Relaxed structures: Fe5Ni2

Biaxial strain was applied to Fe5Ni2 in the (001) plane. Positive strain is tensile. Indices refer to the conventional cell of the ordered crystal (C2/m). On the cubic axes of the simpler crystal in which Fe and Ni aren't told apart, (001) is of the type {322}. The atoms and the rest of the lattice relaxed, so that the only stress is the imposed one.

Fe5Ni2 (C2/m), -2.4% biaxial strain in the (001) plane, spin-polarized, relaxed in PBE (VASP):
{"group": "C2/m", "cell": {"a": 16.38, "b": 3.841, "c": 2.49, "beta": 95.16}, "sites": [["Fe", "2a", 0, 0, 0], ["Fe", "4i", 0.1436, 0, 0.9183], ["Fe", "4i", 0.2156, 0.5, 0.3039], ["Ni", "4i", 0.0736, 0.5, 0.5002]]}

Fe5Ni2 (C2/m), -1.2% biaxial strain in the (001) plane, spin-polarized, relaxed in PBE (VASP):
{"group": "C2/m", "cell": {"a": 16.578, "b": 3.888, "c": 2.48, "beta": 96.58}, "sites": [["Fe", "2a", 0, 0, 0], ["Fe", "4i", 0.1431, 0, 0.9058], ["Fe", "4i", 0.2155, 0.5, 0.3002], ["Ni", "4i", 0.0736, 0.5, 0.4889]]}

Fe5Ni2 (C2/m), +1.2% biaxial strain in the (001) plane, spin-polarized, relaxed in PBE (VASP):
{"group": "C2/m", "cell": {"a": 16.887, "b": 3.983, "c": 2.458, "beta": 97.26}, "sites": [["Fe", "2a", 0, 0, 0], ["Fe", "4i", 0.1423, 0, 0.3964], ["Fe", "4i", 0.2154, 0.5, 0.1376], ["Ni", "4i", 0.0733, 0.5, 0.6847]]}

Fe5Ni2 (C2/m), +2.4% biaxial strain in the (001) plane, spin-polarized, relaxed in PBE (VASP):
{"group": "C2/m", "cell": {"a": 16.946, "b": 4.03, "c": 2.448, "beta": 95.45}, "sites": [["Fe", "2a", 0, 0, 0], ["Fe", "4i", 0.142, 0, 0.4051], ["Fe", "4i", 0.2152, 0.5, 0.1413], ["Ni", "4i", 0.0728, 0.5, 0.7053]]}

Fe5Ni2 (C2/m), +2.4% biaxial strain in the (001) plane, other dimensions held, spin-polarized, relaxed in PBE (VASP):
{"group": "C2/m", "cell": {"a": 17.181, "b": 4.03, "c": 2.47, "beta": 98.18}, "sites": [["Fe", "2a", 0, 0, 0], ["Fe", "4i", 0.1424, 0, 0.8942], ["Fe", "4i", 0.2155, 0.5, 0.2971], ["Ni", "4i", 0.0737, 0.5, 0.4769]]}
